Relaxed structures: ScBi2AlO6

In ScBi2AlO6, every Al atom was replaced by Ti, Fe or Ga. Each began in the structure of ScBi2AlO6, and the atoms and the lattice relaxed within its symmetry.

ScBi2GaO6 (R3), relaxed in PBEsol (VASP):
{"group": "R3", "cell": {"a": 5.616, "c": 14.017}, "sites": [["Bi", "3a", 0, 0, 0.4973], ["Bi", "3a", 0, 0, 0.9974], ["Ga", "3a", 0, 0, 0.7771], ["O", "9b", 0.0114, 0.4319, 0.0452], ["O", "9b", 0.0274, 0.5899, 0.5415], ["Sc", "3a", 0, 0, 0.2751]]}

ScBi2GaO6 (R3), held on the lattice of ScBi2AlO6, relaxed in PBEsol (VASP):
{"group": "R3", "cell": {"a": 5.542, "c": 13.803}, "sites": [["Bi", "3a", 0, 0, 0.4991], ["Bi", "3a", 0, 0, 0.9987], ["Ga", "3a", 0, 0, 0.2227], ["O", "9b", 0.0964, 0.3437, 0.2895], ["O", "9b", 0.1026, 0.7422, 0.7931], ["Sc", "3a", 0, 0, 0.7247]]}
